Relaxed structures: WMoO6

In WMoO6, every Mo atom was replaced by Cr or Re. Each began in the structure of WMoO6, and the atoms and the lattice relaxed within its symmetry.

WCrO6 (P4/mmm), unstable to distortion according to a learned potential, relaxed in revPBE (SIESTA):
{"group": "P4/mmm", "cell": {"a": 3.764, "c": 7.449}, "sites": [["Cr", "1b", 0, 0, 0.5], ["O", "2e", 0, 0.5, 0.5], ["O", "2f", 0, 0.5, 0], ["O", "2g", 0, 0, 0.2573], ["W", "1a", 0, 0, 0]]}

WReO6 (P4/mmm), relaxed in PBEsol (VASP):
{"group": "P4/mmm", "cell": {"a": 3.787, "c": 7.577}, "sites": [["O", "2e", 0, 0.5, 0.5], ["O", "2f", 0, 0.5, 0], ["O", "2g", 0, 0, 0.2527], ["Re", "1b", 0, 0, 0.5], ["W", "1a", 0, 0, 0]]}

WReO6 (P4/mmm), relaxed in revPBE (SIESTA):
{"group": "P4/mmm", "cell": {"a": 3.81, "c": 7.627}, "sites": [["O", "2e", 0, 0.5, 0.5], ["O", "2f", 0, 0.5, 0], ["O", "2g", 0, 0, 0.2537], ["Re", "1b", 0, 0, 0.5], ["W", "1a", 0, 0, 0]]}

WReO6 (P4/mmm), held on the lattice of WMoO6, relaxed in PBEsol (VASP):
{"group": "P4/mmm", "cell": {"a": 3.8, "c": 7.599}, "sites": [["O", "2e", 0, 0.5, 0.5], ["O", "2f", 0, 0.5, 0], ["O", "2g", 0, 0, 0.2528], ["Re", "1b", 0, 0, 0.5], ["W", "1a", 0, 0, 0]]}

WReO6 (P4/mmm), held on the lattice of WMoO6, relaxed in revPBE (SIESTA):
{"group": "P4/mmm", "cell": {"a": 3.837, "c": 7.675}, "sites": [["O", "2e", 0, 0.5, 0.5], ["O", "2f", 0, 0.5, 0], ["O", "2g", 0, 0, 0.2538], ["Re", "1b", 0, 0, 0.5], ["W", "1a", 0, 0, 0]]}
